Relaxed structures from a DFT study of interstitial F in Al2O3 (R-3c)

They can include metastable forms and reference structures, such as a clean host or a free molecule. Learned potentials proposed many of the starting structures, and made any amorphous part.

A periodic cell (Al32FO48, charge -1), relaxed in r2SCAN:
81
Lattice="-4.7595 -8.2436 0 -9.5189 0 0 -4.7595 -2.7479 -8.6638" pbc="T T T"
Al -9.51 -8.251 -8.429
Al -14.277 -8.235 -8.429
Al -7.148 -4.127 -8.429
Al -11.899 -4.123 -8.298
O -10.907 -5.659 -7.682
O -13.729 -4.214 -7.688
O -11.063 -2.495 -7.686
O -13.347 -9.601 -7.579
O -8.59 -9.624 -7.58
O -11.157 -8.375 -7.579
O -15.925 -8.317 -7.588
O -13.55 -6.751 -7.581
O -8.759 -6.783 -7.588
O -6.254 -5.512 -7.588
O -8.797 -4.239 -7.581
O -6.431 -2.637 -7.578
Al -11.899 -6.899 -6.727
Al -7.139 -6.871 -6.74
Al -9.497 -2.737 -6.728
Al -4.782 -2.737 -6.726
F -11.905 -4.118 -6.497
Al -16.659 -9.592 -6.266
Al -11.9 -9.619 -6.256
Al -14.3 -5.51 -6.269
Al -9.497 -5.511 -6.268
O -15.008 -9.739 -5.414
O -10.282 -9.707 -5.406
O -12.633 -8.174 -5.406
O -7.88 -8.114 -5.416
O -15.21 -6.889 -5.416
O -10.448 -6.868 -5.414
O -7.847 -5.609 -5.417
O -5.481 -4.009 -5.414
O -8.026 -2.735 -5.407
O -12.732 -5.753 -5.312
O -10.072 -4.034 -5.31
O -12.892 -2.582 -5.306
Al -11.9 -4.123 -4.697
Al -14.28 -8.255 -4.566
Al -9.528 -8.24 -4.566
Al -7.13 -4.12 -4.567
Al -11.919 -6.881 -4.07
Al -7.139 -6.871 -4.1
Al -9.5 -2.762 -4.07
Al -4.758 -2.724 -4.069
O -6.229 -8.248 -3.257
O -8.787 -6.971 -3.258
O -11.169 -5.384 -3.263
O -6.401 -5.392 -3.257
O -3.839 -4.124 -3.264
O -11.17 -2.86 -3.263
O -10.988 -8.239 -3.231
O -13.563 -7.015 -3.214
O -8.562 -4.119 -3.215
O -6.4 -2.854 -3.232
O -8.79 -1.275 -3.231
O -4.052 -1.233 -3.213
Al -9.518 -5.491 -2.418
Al -4.753 -5.502 -2.417
Al -7.139 -1.376 -2.354
Al -2.386 -1.379 -2.417
Al -11.899 -4.123 -1.977
Al -14.28 -8.252 -1.913
Al -9.525 -8.241 -1.913
Al -7.134 -4.12 -1.914
O -12.629 -8.358 -1.068
O -7.877 -8.349 -1.074
O -5.493 -6.772 -1.074
O -10.235 -6.727 -1.117
O -12.81 -5.503 -1.1
O -8.05 -5.495 -1.075
O -5.468 -4.265 -1.117
O -10.249 -4.224 -1.1
O -7.868 -2.64 -1.069
O -3.12 -2.645 -1.1
O -10.477 -1.38 -1.117
O -5.681 -1.376 -1.069
Al -11.878 -6.862 -0.261
Al -4.762 -2.773 -0.261
Al -9.538 -2.738 -0.262
Al -7.141 -6.871 -0.23

A periodic cell (Al32FO48, charge +3), relaxed in HSE06:
81
Lattice="-4.7595 -8.2436 0 -9.5189 0 0 -4.7595 -2.7479 -8.6638" pbc="T T T"
Al -9.455 -8.223 -8.462
Al -7.137 -4.113 -8.475
Al -14.242 -8.234 -8.443
Al -11.882 -4.134 -8.426
O -11.099 -2.637 -7.671
O -6.431 -2.622 -7.67
O -13.347 -9.626 -7.624
O -8.513 -9.588 -7.607
O -11.112 -8.362 -7.612
O -15.885 -8.32 -7.612
O -8.763 -6.759 -7.576
O -13.504 -6.744 -7.607
O -10.947 -5.483 -7.568
O -6.192 -5.48 -7.629
O -13.524 -4.207 -7.552
O -8.743 -4.239 -7.584
Al -4.763 -2.677 -7.139
Al -11.848 -6.886 -6.755
Al -7.104 -6.837 -6.752
Al -9.503 -2.776 -6.755
Al -12.014 -9.624 -6.343
Al -16.51 -9.519 -6.337
Al -14.205 -5.55 -6.33
Al -9.484 -5.515 -6.175
O -10.264 -9.825 -5.569
O -14.934 -9.701 -5.454
O -12.588 -8.129 -5.454
O -5.715 -3.974 -5.538
F -12.356 -2.734 -5.514
O -7.832 -8.155 -5.431
O -10.4 -6.92 -5.417
O -15.164 -6.835 -5.442
O -12.605 -5.577 -5.423
O -7.83 -5.607 -5.403
O -10.195 -4.025 -5.407
O -8.049 -2.74 -5.417
O -4.966 -2.859 -5.143
Al -14.235 -8.224 -4.605
Al -9.435 -8.252 -4.526
Al -11.83 -4.156 -4.531
Al -7.226 -4.11 -4.483
Al -11.848 -6.896 -4.112
Al -7.091 -6.848 -4.106
Al -9.515 -2.72 -4.112
O -10.923 -8.278 -3.279
O -6.167 -8.215 -3.279
O -13.494 -7.002 -3.277
O -8.745 -6.981 -3.263
O -11.137 -5.405 -3.263
O -11.145 -2.867 -3.252
O -8.785 -1.253 -3.264
O -3.972 -1.257 -3.259
O -6.387 -5.363 -3.249
O -3.802 -4.156 -3.242
O -8.604 -4.104 -3.232
O -6.45 -2.853 -3.184
Al -4.739 -2.752 -2.628
Al -4.725 -5.566 -2.458
Al -2.29 -1.336 -2.465
Al -9.493 -5.503 -2.427
Al -7.176 -1.34 -2.431
Al -14.245 -8.244 -1.966
Al -9.459 -8.199 -1.93
Al -11.841 -4.171 -1.93
Al -7.171 -4.11 -1.897
O -5.418 -4.118 -1.178
O -3.204 -2.665 -1.2
O -5.559 -1.473 -1.204
O -12.585 -8.368 -1.095
O -7.825 -8.363 -1.118
O -10.207 -6.753 -1.119
O -5.441 -6.741 -1.103
O -12.794 -5.506 -1.095
O -8.036 -5.489 -1.092
O -10.22 -4.243 -1.097
O -7.852 -2.611 -1.053
O -10.43 -1.375 -1.104
Al -11.833 -6.87 -0.298
Al -7.115 -6.858 -0.304
Al -9.516 -2.764 -0.291
Al -4.731 -2.74 -0.063

A periodic cell (Al32FO48, charge +2, net moment 1 μB), relaxed in HSE06:
81
Lattice="-4.7595 -8.2436 0 -9.5189 0 0 -4.7595 -2.7479 -8.6638" pbc="T T T"
Al -7.157 -4.153 -8.455
Al -14.267 -8.233 -8.425
Al -9.513 -8.192 -8.442
Al -11.839 -4.137 -8.432
O -13.385 -9.632 -7.61
O -8.545 -9.565 -7.611
O -15.905 -8.331 -7.583
O -11.184 -8.347 -7.634
O -13.527 -6.751 -7.581
O -8.768 -6.753 -7.577
O -10.947 -5.499 -7.577
O -6.186 -5.471 -7.563
O -13.502 -4.248 -7.552
O -8.774 -4.246 -7.591
O -11.153 -2.625 -7.593
O -6.472 -2.627 -7.629
Al -4.767 -2.724 -7.328
Al -11.865 -6.863 -6.743
Al -7.12 -6.85 -6.735
Al -9.516 -2.791 -6.742
Al -16.552 -9.558 -6.304
Al -12.055 -9.574 -6.347
Al -14.228 -5.555 -6.263
Al -9.489 -5.514 -6.259
O -4.965 -2.293 -5.554
O -14.954 -9.733 -5.422
O -10.496 -9.419 -5.408
O -7.858 -8.176 -5.412
O -12.642 -8.105 -5.433
O -15.188 -6.884 -5.411
O -10.425 -6.857 -5.401
O -12.589 -5.604 -5.406
O -7.855 -5.64 -5.4
O -10.169 -4.037 -5.4
F -12.397 -2.839 -5.415
O -8.025 -2.756 -5.429
O -5.484 -4.238 -5.164
Al -14.26 -8.246 -4.572
Al -9.467 -8.147 -4.5
Al -11.745 -4.234 -4.505
Al -7.222 -4.149 -4.528
Al -11.889 -6.897 -4.085
Al -7.091 -6.88 -4.085
Al -9.491 -2.731 -4.085
Al -4.768 -2.878 -3.811
O -6.195 -8.265 -3.252
O -4.028 -1.309 -3.289
O -10.956 -8.223 -3.201
O -13.534 -6.995 -3.246
O -8.742 -6.992 -3.232
O -11.124 -5.421 -3.228
O -6.396 -5.401 -3.209
O -3.75 -4.17 -3.223
O -8.586 -4.122 -3.235
O -11.121 -2.881 -3.224
O -6.432 -2.855 -3.222
O -8.764 -1.258 -3.248
Al -9.486 -5.509 -2.395
Al -4.728 -5.538 -2.386
Al -7.136 -1.359 -2.39
Al -2.363 -1.387 -2.423
Al -14.263 -8.261 -1.956
Al -9.518 -8.244 -1.895
Al -11.859 -4.132 -1.889
Al -7.13 -4.119 -1.895
O -12.632 -8.361 -1.05
O -7.859 -8.376 -1.114
O -10.222 -6.754 -1.08
O -5.461 -6.786 -1.063
O -12.802 -5.498 -1.084
O -8.055 -5.492 -1.092
O -10.226 -4.243 -1.068
O -5.458 -4.228 -1.098
O -7.85 -2.631 -1.066
O -3.093 -2.643 -1.09
O -10.41 -1.366 -1.051
O -5.663 -1.383 -1.083
Al -11.862 -6.857 -0.278
Al -7.15 -6.866 -0.305
Al -9.5 -2.772 -0.252
Al -4.741 -2.749 -0.23

A periodic cell (Al32FO48, charge +1), relaxed in HSE06:
81
Lattice="-4.7595 -8.2436 0 -9.5189 0 0 -4.7595 -2.7479 -8.6638" pbc="T T T"
Al -9.502 -8.261 -8.428
Al -14.271 -8.238 -8.434
Al -11.851 -4.144 -8.444
Al -7.142 -4.149 -8.441
O -8.553 -9.669 -7.627
O -13.384 -9.634 -7.61
O -11.171 -8.364 -7.6
O -15.918 -8.341 -7.593
O -13.53 -6.763 -7.58
O -8.773 -6.781 -7.582
O -10.95 -5.512 -7.583
O -6.191 -5.494 -7.586
O -13.493 -4.27 -7.589
O -8.773 -4.26 -7.59
O -11.139 -2.64 -7.606
O -6.438 -2.631 -7.582
Al -4.8 -2.849 -6.958
Al -11.871 -6.868 -6.734
Al -7.119 -6.853 -6.737
Al -9.524 -2.798 -6.745
Al -16.585 -9.554 -6.334
Al -12.067 -9.589 -6.344
Al -9.489 -5.519 -6.264
Al -14.25 -5.535 -6.236
F -12.452 -2.895 -5.483
O -4.759 -1.834 -5.455
O -14.99 -9.741 -5.43
O -12.671 -8.099 -5.435
O -7.837 -8.139 -5.415
O -15.186 -6.886 -5.412
O -10.418 -6.846 -5.391
O -12.592 -5.612 -5.401
O -7.842 -5.625 -5.422
O -5.446 -4.058 -5.412
O -10.191 -4.049 -5.408
O -8.065 -2.77 -5.441
O -10.699 -9.376 -5.212
Al -14.278 -8.256 -4.57
Al -7.123 -4.141 -4.6
Al -9.468 -8.164 -4.506
Al -11.758 -4.246 -4.503
Al -11.896 -6.905 -4.077
Al -7.093 -6.87 -4.094
Al -9.481 -2.754 -4.097
Al -4.767 -2.846 -3.923
O -3.773 -4.155 -3.259
O -8.567 -4.134 -3.257
O -8.765 -1.269 -3.26
O -6.197 -8.262 -3.25
O -13.541 -6.995 -3.242
O -8.74 -6.987 -3.237
O -11.131 -5.418 -3.223
O -6.378 -5.388 -3.249
O -11.135 -2.882 -3.247
O -6.409 -2.868 -3.242
O -4.026 -1.288 -3.219
O -10.961 -8.182 -3.144
Al -9.476 -5.507 -2.4
Al -4.737 -5.526 -2.396
Al -7.126 -1.365 -2.401
Al -2.358 -1.388 -2.408
Al -14.26 -8.264 -1.936
Al -9.508 -8.257 -1.886
Al -11.863 -4.137 -1.894
Al -7.122 -4.133 -1.931
O -12.617 -8.384 -1.083
O -7.847 -8.372 -1.08
O -10.215 -6.755 -1.071
O -5.467 -6.781 -1.081
O -12.801 -5.511 -1.09
O -8.041 -5.502 -1.091
O -10.219 -4.242 -1.081
O -5.458 -4.249 -1.099
O -7.846 -2.651 -1.089
O -3.087 -2.657 -1.085
O -10.421 -1.384 -1.075
O -5.661 -1.4 -1.075
Al -11.877 -6.894 -0.283
Al -7.124 -6.871 -0.282
Al -9.491 -2.768 -0.245
Al -4.741 -2.774 -0.236

A periodic cell (Al32FO48, net moment 1 μB), relaxed in HSE06:
81
Lattice="-4.7595 -8.2436 0 -9.5189 0 0 -4.7595 -2.7479 -8.6638" pbc="T T T"
Al -14.277 -8.22 -8.415
Al -9.534 -8.221 -8.431
Al -11.919 -4.088 -8.377
Al -7.155 -4.107 -8.431
O -11.114 -2.54 -7.672
O -13.365 -9.599 -7.576
O -8.6 -9.59 -7.623
O -15.938 -8.298 -7.598
O -11.18 -8.339 -7.582
O -13.553 -6.736 -7.571
O -8.797 -6.738 -7.582
O -10.987 -5.479 -7.554
O -6.231 -5.471 -7.581
O -13.64 -4.203 -7.641
O -8.797 -4.224 -7.582
O -6.438 -2.614 -7.587
Al -4.816 -2.69 -6.764
Al -11.905 -6.872 -6.711
Al -7.138 -6.823 -6.741
Al -9.515 -2.746 -6.732
Al -11.938 -9.604 -6.258
Al -16.634 -9.51 -6.325
Al -14.269 -5.489 -6.243
Al -9.495 -5.512 -6.244
F -12.131 -3.706 -6.042
O -15.032 -9.751 -5.428
O -10.338 -9.675 -5.388
O -12.655 -8.173 -5.398
O -7.877 -8.07 -5.434
O -15.202 -6.868 -5.414
O -10.446 -6.875 -5.401
O -7.835 -5.594 -5.417
O -5.456 -3.972 -5.409
O -8.047 -2.737 -5.408
O -12.665 -5.759 -5.325
O -10.067 -4.086 -5.299
O -3.545 -2.28 -5.348
Al -14.303 -8.259 -4.572
Al -9.523 -8.231 -4.565
Al -7.135 -4.113 -4.57
Al -11.77 -4.306 -4.485
Al -11.932 -6.949 -4.067
Al -7.14 -6.856 -4.097
Al -9.5 -2.761 -4.079
Al -4.808 -2.736 -4.028
O -6.237 -8.249 -3.263
O -6.402 -5.373 -3.253
O -3.816 -4.123 -3.284
O -11.183 -2.888 -3.272
O -10.985 -8.25 -3.217
O -13.574 -7.007 -3.219
O -8.79 -6.972 -3.25
O -11.17 -5.445 -3.199
O -8.574 -4.116 -3.211
O -6.427 -2.855 -3.223
O -8.807 -1.269 -3.239
O -4.063 -1.242 -3.209
Al -9.5 -5.498 -2.392
Al -4.762 -5.495 -2.414
Al -7.159 -1.371 -2.372
Al -2.393 -1.375 -2.418
Al -14.3 -8.24 -1.92
Al -9.531 -8.238 -1.906
Al -11.903 -4.106 -1.895
Al -7.147 -4.112 -1.907
O -12.644 -8.349 -1.085
O -7.878 -8.345 -1.077
O -10.236 -6.729 -1.093
O -5.505 -6.747 -1.084
O -12.832 -5.479 -1.096
O -8.063 -5.486 -1.07
O -10.249 -4.216 -1.081
O -5.488 -4.22 -1.086
O -7.872 -2.626 -1.065
O -3.126 -2.627 -1.087
O -10.474 -1.374 -1.105
O -5.698 -1.367 -1.065
Al -11.897 -6.855 -0.283
Al -7.15 -6.858 -0.239
Al -9.531 -2.726 -0.241
Al -4.78 -2.73 -0.227

A periodic cell (Al32FO48, charge -1), relaxed in HSE06:
81
Lattice="-4.7595 -8.2436 0 -9.5189 0 0 -4.7595 -2.7479 -8.6638" pbc="T T T"
Al -14.277 -8.245 -8.474
Al -9.523 -8.242 -8.411
Al -11.892 -4.12 -8.41
Al -7.138 -4.13 -8.411
O -13.366 -9.625 -7.597
O -8.607 -9.616 -7.572
O -11.189 -8.386 -7.614
O -15.928 -8.346 -7.598
O -13.54 -6.764 -7.598
O -8.791 -6.759 -7.567
O -10.976 -5.497 -7.566
O -6.181 -5.501 -7.615
O -13.541 -4.227 -7.571
O -8.788 -4.236 -7.565
O -11.185 -2.603 -7.615
O -6.408 -2.647 -7.572
Al -11.896 -6.895 -6.759
Al -7.12 -6.86 -6.761
Al -9.54 -2.741 -6.76
Al -4.758 -2.75 -6.729
Al -16.659 -9.609 -6.262
Al -11.908 -9.625 -6.262
Al -14.269 -5.501 -6.262
Al -9.518 -5.497 -6.13
O -10.512 -7.032 -5.516
O -7.689 -5.592 -5.521
O -10.355 -3.869 -5.521
O -10.258 -9.751 -5.413
O -15.01 -9.694 -5.422
O -12.659 -8.158 -5.422
O -7.869 -8.126 -5.415
O -15.165 -6.887 -5.422
O -12.62 -5.615 -5.415
O -5.468 -4.012 -5.412
O -8.07 -2.755 -5.414
O -12.831 -2.731 -5.413
Al -9.519 -8.273 -4.562
Al -14.278 -8.245 -4.576
Al -11.921 -4.111 -4.563
Al -7.117 -4.111 -4.561
F -9.513 -5.492 -4.331
Al -11.92 -6.884 -4.101
Al -7.117 -6.885 -4.102
Al -9.518 -2.723 -4.099
Al -4.758 -2.749 -4.088
O -6.205 -8.263 -3.25
O -13.57 -6.983 -3.251
O -8.78 -1.242 -3.25
O -10.969 -8.241 -3.248
O -6.419 -5.38 -3.249
O -3.872 -4.109 -3.242
O -11.168 -2.869 -3.248
O -6.377 -2.837 -3.241
O -4.027 -1.301 -3.241
O -8.685 -7.127 -3.145
O -11.346 -5.404 -3.146
O -8.524 -3.957 -3.141
Al -9.518 -5.497 -2.532
Al -4.769 -5.494 -2.402
Al -7.13 -1.37 -2.401
Al -2.378 -1.386 -2.402
Al -9.498 -8.254 -1.902
Al -14.279 -8.244 -1.933
Al -11.917 -4.136 -1.903
Al -7.141 -4.098 -1.902
O -12.629 -8.348 -1.092
O -10.249 -6.759 -1.097
O -5.497 -6.767 -1.091
O -8.061 -5.499 -1.098
O -10.246 -4.237 -1.097
O -5.497 -4.232 -1.066
O -3.109 -2.65 -1.066
O -10.43 -1.379 -1.091
O -5.671 -1.37 -1.065
O -7.852 -8.391 -1.049
O -12.856 -5.494 -1.05
O -7.847 -2.608 -1.047
Al -11.9 -6.865 -0.253
Al -7.145 -6.875 -0.252
Al -9.513 -2.753 -0.252
Al -4.76 -2.75 -0.188

A periodic cell (Al32FO48, charge +3), relaxed in DD-RSH-CAM:
81
Lattice="-4.7595 -8.2436 0 -9.5189 0 0 -4.7595 -2.7479 -8.6638" pbc="T T T"
Al -9.45 -8.221 -8.463
Al -7.135 -4.106 -8.473
Al -14.242 -8.235 -8.443
Al -11.892 -4.138 -8.42
O -11.103 -2.64 -7.667
O -6.428 -2.619 -7.678
O -13.343 -9.625 -7.622
O -8.513 -9.591 -7.615
O -11.114 -8.361 -7.617
O -15.883 -8.329 -7.607
O -8.763 -6.754 -7.577
O -13.506 -6.741 -7.606
O -10.944 -5.483 -7.57
O -6.193 -5.482 -7.634
O -13.532 -4.201 -7.553
O -8.744 -4.241 -7.588
Al -4.766 -2.67 -7.15
Al -11.844 -6.888 -6.756
Al -7.103 -6.838 -6.752
Al -9.504 -2.779 -6.756
Al -12.021 -9.625 -6.344
Al -16.507 -9.52 -6.331
Al -14.202 -5.557 -6.338
Al -9.485 -5.515 -6.172
O -10.274 -9.848 -5.578
O -14.931 -9.704 -5.453
O -12.587 -8.126 -5.455
O -5.719 -3.969 -5.526
F -12.347 -2.726 -5.509
O -7.833 -8.154 -5.429
O -10.402 -6.918 -5.416
O -15.166 -6.834 -5.446
O -12.604 -5.575 -5.425
O -7.833 -5.611 -5.402
O -10.192 -4.023 -5.408
O -8.052 -2.741 -5.416
O -4.972 -2.879 -5.178
Al -14.236 -8.223 -4.606
Al -9.433 -8.247 -4.516
Al -11.825 -4.152 -4.531
Al -7.229 -4.111 -4.48
Al -11.847 -6.894 -4.113
Al -7.09 -6.847 -4.106
Al -9.514 -2.717 -4.112
O -10.923 -8.276 -3.282
O -6.165 -8.216 -3.28
O -13.497 -7.003 -3.28
O -8.745 -6.983 -3.261
O -11.138 -5.399 -3.264
O -6.389 -5.363 -3.25
O -11.144 -2.867 -3.255
O -8.782 -1.249 -3.262
O -3.799 -4.152 -3.221
O -8.599 -4.105 -3.234
O -6.445 -2.857 -3.169
O -3.975 -1.252 -3.241
Al -4.738 -2.749 -2.62
Al -4.725 -5.565 -2.458
Al -2.29 -1.336 -2.462
Al -9.494 -5.501 -2.426
Al -7.172 -1.34 -2.429
Al -14.245 -8.244 -1.972
Al -9.455 -8.2 -1.927
Al -11.846 -4.173 -1.928
Al -7.168 -4.105 -1.894
O -5.416 -4.117 -1.178
O -3.205 -2.664 -1.202
O -5.554 -1.475 -1.21
O -12.582 -8.373 -1.098
O -7.822 -8.36 -1.115
O -10.205 -6.752 -1.119
O -5.438 -6.737 -1.107
O -12.793 -5.509 -1.09
O -8.038 -5.484 -1.091
O -10.222 -4.247 -1.099
O -10.433 -1.376 -1.109
O -7.857 -2.61 -1.048
Al -11.833 -6.875 -0.297
Al -7.112 -6.854 -0.307
Al -9.524 -2.766 -0.296
Al -4.731 -2.739 -0.063

A periodic cell (Al32FO48, charge +2, net moment 1 μB), relaxed in DD-RSH-CAM:
81
Lattice="-4.7595 -8.2436 0 -9.5189 0 0 -4.7595 -2.7479 -8.6638" pbc="T T T"
Al -7.154 -4.151 -8.457
Al -14.266 -8.237 -8.427
Al -9.512 -8.191 -8.447
Al -11.845 -4.132 -8.43
O -13.37 -9.626 -7.602
O -8.542 -9.567 -7.619
O -15.904 -8.337 -7.585
O -11.179 -8.344 -7.631
O -13.521 -6.751 -7.583
O -8.771 -6.751 -7.581
O -10.944 -5.493 -7.581
O -6.181 -5.479 -7.566
O -8.771 -4.246 -7.589
O -11.149 -2.622 -7.594
O -6.459 -2.627 -7.637
O -13.518 -4.241 -7.547
Al -4.763 -2.708 -7.282
Al -11.851 -6.864 -6.743
Al -7.123 -6.854 -6.739
Al -9.509 -2.787 -6.743
Al -16.538 -9.557 -6.305
Al -12.038 -9.574 -6.332
Al -14.218 -5.597 -6.287
Al -9.49 -5.514 -6.26
O -4.983 -2.323 -5.53
O -14.944 -9.733 -5.421
O -10.476 -9.415 -5.411
O -7.85 -8.174 -5.416
O -12.638 -8.101 -5.433
O -15.192 -6.899 -5.417
O -10.427 -6.854 -5.404
O -12.589 -5.605 -5.412
O -7.862 -5.649 -5.4
O -10.164 -4.035 -5.404
F -12.366 -2.826 -5.414
O -8.024 -2.76 -5.426
O -5.506 -4.331 -5.134
Al -14.257 -8.245 -4.572
Al -9.469 -8.146 -4.513
Al -11.747 -4.225 -4.516
Al -7.254 -4.161 -4.512
Al -11.889 -6.894 -4.088
Al -7.097 -6.885 -4.084
Al -9.501 -2.725 -4.084
Al -4.778 -2.851 -3.801
O -6.193 -8.264 -3.254
O -4.029 -1.299 -3.279
O -10.955 -8.222 -3.205
O -13.535 -6.994 -3.249
O -8.752 -6.994 -3.235
O -11.132 -5.411 -3.237
O -6.402 -5.401 -3.214
O -3.761 -4.154 -3.227
O -8.59 -4.119 -3.234
O -11.127 -2.877 -3.222
O -6.438 -2.861 -3.216
O -8.767 -1.255 -3.247
Al -9.492 -5.508 -2.396
Al -4.729 -5.535 -2.39
Al -7.139 -1.356 -2.39
Al -2.361 -1.38 -2.417
Al -14.265 -8.258 -1.956
Al -9.518 -8.243 -1.897
Al -11.86 -4.127 -1.894
Al -7.129 -4.12 -1.886
O -12.629 -8.362 -1.056
O -7.859 -8.371 -1.112
O -5.459 -6.776 -1.074
O -10.223 -6.749 -1.083
O -12.803 -5.492 -1.09
O -8.058 -5.493 -1.09
O -10.225 -4.244 -1.071
O -5.457 -4.227 -1.095
O -7.851 -2.628 -1.065
O -3.091 -2.64 -1.089
O -10.413 -1.369 -1.059
O -5.669 -1.382 -1.083
Al -11.866 -6.857 -0.281
Al -7.141 -6.864 -0.3
Al -9.503 -2.769 -0.263
Al -4.738 -2.742 -0.228

A periodic cell (Al32FO48, charge +1), relaxed in DD-RSH-CAM:
81
Lattice="-4.7595 -8.2436 0 -9.5189 0 0 -4.7595 -2.7479 -8.6638" pbc="T T T"
Al -9.506 -8.256 -8.43
Al -14.273 -8.244 -8.431
Al -11.855 -4.145 -8.444
Al -7.144 -4.147 -8.443
O -8.56 -9.667 -7.626
O -13.375 -9.632 -7.601
O -11.182 -8.355 -7.618
O -15.921 -8.347 -7.588
O -13.536 -6.765 -7.577
O -8.778 -6.778 -7.581
O -10.949 -5.506 -7.584
O -6.192 -5.495 -7.589
O -13.5 -4.272 -7.592
O -8.775 -4.257 -7.59
O -11.142 -2.641 -7.604
O -6.438 -2.627 -7.588
Al -4.8 -2.85 -6.972
Al -11.875 -6.86 -6.737
Al -7.123 -6.858 -6.74
Al -9.519 -2.794 -6.742
Al -16.586 -9.562 -6.327
Al -12.051 -9.577 -6.331
Al -9.489 -5.514 -6.265
Al -14.254 -5.547 -6.231
F -12.426 -2.899 -5.473
O -14.986 -9.741 -5.425
O -12.66 -8.1 -5.427
O -7.85 -8.144 -5.415
O -15.193 -6.898 -5.412
O -10.426 -6.824 -5.39
O -12.593 -5.615 -5.4
O -7.842 -5.633 -5.425
O -5.461 -4.102 -5.407
O -10.18 -4.043 -5.409
O -8.055 -2.759 -5.437
O -4.763 -1.907 -5.449
O -10.615 -9.329 -5.282
Al -14.277 -8.256 -4.568
Al -7.125 -4.149 -4.604
Al -9.474 -8.132 -4.497
Al -11.75 -4.244 -4.51
Al -11.897 -6.897 -4.077
Al -7.091 -6.873 -4.092
Al -9.477 -2.753 -4.094
Al -4.768 -2.852 -3.906
O -3.77 -4.154 -3.25
O -8.564 -4.136 -3.258
O -8.768 -1.265 -3.259
O -6.197 -8.263 -3.246
O -10.96 -8.191 -3.162
O -13.54 -6.997 -3.242
O -8.74 -6.982 -3.234
O -11.134 -5.414 -3.222
O -6.38 -5.387 -3.245
O -11.135 -2.888 -3.244
O -6.412 -2.861 -3.25
O -4.029 -1.282 -3.216
Al -9.479 -5.506 -2.397
Al -4.737 -5.529 -2.394
Al -7.13 -1.363 -2.4
Al -2.358 -1.389 -2.407
Al -14.264 -8.265 -1.937
Al -9.51 -8.256 -1.886
Al -11.864 -4.136 -1.891
Al -7.126 -4.131 -1.932
O -12.617 -8.383 -1.085
O -7.849 -8.372 -1.082
O -10.22 -6.756 -1.07
O -5.469 -6.776 -1.085
O -12.804 -5.51 -1.088
O -8.05 -5.5 -1.094
O -10.22 -4.249 -1.077
O -5.46 -4.248 -1.102
O -3.09 -2.653 -1.084
O -7.846 -2.649 -1.09
O -10.422 -1.383 -1.071
O -5.665 -1.397 -1.074
Al -11.883 -6.893 -0.278
Al -7.13 -6.869 -0.284
Al -9.491 -2.772 -0.244
Al -4.744 -2.773 -0.233

A periodic cell (Al32FO48, net moment 1 μB), relaxed in DD-RSH-CAM:
81
Lattice="-4.7595 -8.2436 0 -9.5189 0 0 -4.7595 -2.7479 -8.6638" pbc="T T T"
Al -14.274 -8.22 -8.418
Al -9.532 -8.22 -8.434
Al -11.917 -4.091 -8.372
Al -7.155 -4.109 -8.436
O -11.131 -2.545 -7.654
O -13.364 -9.6 -7.575
O -8.602 -9.588 -7.626
O -15.934 -8.299 -7.594
O -11.18 -8.339 -7.585
O -13.555 -6.734 -7.569
O -8.799 -6.732 -7.586
O -10.983 -5.478 -7.551
O -6.229 -5.471 -7.58
O -13.629 -4.205 -7.633
O -8.796 -4.223 -7.586
O -6.44 -2.613 -7.591
Al -4.825 -2.688 -6.767
Al -11.903 -6.874 -6.712
Al -7.139 -6.817 -6.74
Al -9.514 -2.746 -6.733
Al -11.936 -9.601 -6.254
Al -16.627 -9.494 -6.335
Al -14.263 -5.49 -6.239
Al -9.49 -5.508 -6.244
F -12.153 -3.701 -5.984
O -15.029 -9.75 -5.432
O -10.34 -9.671 -5.392
O -12.656 -8.176 -5.396
O -7.874 -8.066 -5.434
O -15.202 -6.867 -5.415
O -10.445 -6.876 -5.406
O -7.831 -5.593 -5.418
O -5.454 -3.967 -5.408
O -8.048 -2.734 -5.409
O -3.553 -2.249 -5.359
O -12.655 -5.774 -5.331
O -10.067 -4.084 -5.307
Al -14.304 -8.26 -4.569
Al -9.529 -8.224 -4.566
Al -7.138 -4.112 -4.569
Al -11.758 -4.326 -4.487
Al -11.935 -6.954 -4.071
Al -7.139 -6.857 -4.101
Al -9.496 -2.771 -4.083
Al -4.814 -2.734 -4.028
O -6.237 -8.253 -3.264
O -8.788 -6.975 -3.252
O -6.402 -5.372 -3.255
O -3.819 -4.12 -3.286
O -11.178 -2.893 -3.274
O -10.988 -8.253 -3.217
O -13.575 -7.011 -3.221
O -11.163 -5.447 -3.204
O -8.571 -4.125 -3.208
O -6.425 -2.856 -3.222
O -8.811 -1.272 -3.241
O -4.066 -1.24 -3.211
Al -9.5 -5.505 -2.386
Al -4.761 -5.497 -2.416
Al -7.163 -1.374 -2.366
Al -2.393 -1.378 -2.418
Al -14.299 -8.238 -1.926
Al -9.529 -8.239 -1.909
Al -11.902 -4.106 -1.903
Al -7.147 -4.11 -1.91
O -12.644 -8.353 -1.085
O -7.877 -8.347 -1.078
O -10.24 -6.733 -1.088
O -5.506 -6.745 -1.086
O -12.831 -5.477 -1.1
O -8.064 -5.484 -1.071
O -10.249 -4.218 -1.079
O -5.487 -4.223 -1.085
O -7.874 -2.626 -1.064
O -3.124 -2.628 -1.089
O -10.473 -1.369 -1.105
O -5.699 -1.364 -1.066
Al -11.901 -6.86 -0.282
Al -7.151 -6.857 -0.237
Al -9.531 -2.721 -0.236
Al -4.781 -2.727 -0.227
